Co3Ni5Sn4 (P3m1)

Co3Ni5Sn4 was built from Co3Ni5Ge4 (P3m1; itself made from Ni2Ge by substitution) by replacing Ge by Sn.

Method
r2SCAN: meta-GGA DFT (VASP), gave the structure
PBEsol: plane-wave DFT (VASP), relaxed for itself
SevenNet-l3i5: machine-learned potential, relaxed for itself

Computing times, on virtual CPUs of a shared Intel Xeon server
Method | k-points | One run
r2SCAN (VASP) | 10×10×3 | 7.2 min on 16 CPUs
PBEsol (VASP) | 10×10×3 | 3.4 min on 12 CPUs
revTPSS (VASP) | 10×10×3 | 48 min on 4 CPUs
SevenNet-l3i5 | n/a | under 1 s on 1 CPU
One run is the wall time to compute the 12-atom cell from scratch, at fixed geometry with those k-points, plus any analysis of its bands, orbitals and charges, which differs between methods.

r2SCAN tends to overstate a metal's moments. The density of states is a broadened average over interpolated bands, and can be 20% or more from the value at the Fermi level itself. The spins were started parallel, and another order may lie lower.

Structure
The crystal is trigonal (P3m1). Its primitive cell in POSCAR format:
Co3Ni5Sn4
1.0
4.2752 0 0
-2.1376 3.7024 0
0 0 10.4218
Co Ni Sn
3 5 4
Direct
0 0 0.0012
0 0 0.2456
0.3333 0.6667 0.8739
0.6667 0.3333 0.1264
0.3333 0.6667 0.3773
0.6667 0.3333 0.6254
0 0 0.4976
0 0 0.7513
0.6667 0.3333 0.3756
0.3333 0.6667 0.1238
0.6667 0.3333 0.876
0.3333 0.6667 0.6259

Stability
At 0 K, SevenNet-l3i5 finds it unstable, with imaginary vibration in a supercell of 48 atoms (down to 25i cm⁻¹).

Properties
Property | r2SCAN | PBEsol | SevenNet-l3i5
Formation energy (eV/atom) | 0.009 | −0.100 | −0.063
Spin moment per atom (μB) | 0.34 | 0.08 | n/a
Volume per atom (Å³) | 13.75 | 13.35 | 13.88
Bulk modulus (GPa) | n/a | n/a | 134
Density of states within 0.4 eV of E_F (states/eV per atom) | 0.61 | 0.91 | n/a

It has no band gap in r2SCAN, and the states at the Fermi level are mainly Co d and Ni d. With 13×13×4 k-points in place of 10×10×3, r2SCAN gives a spin moment per atom of 0.37 μB.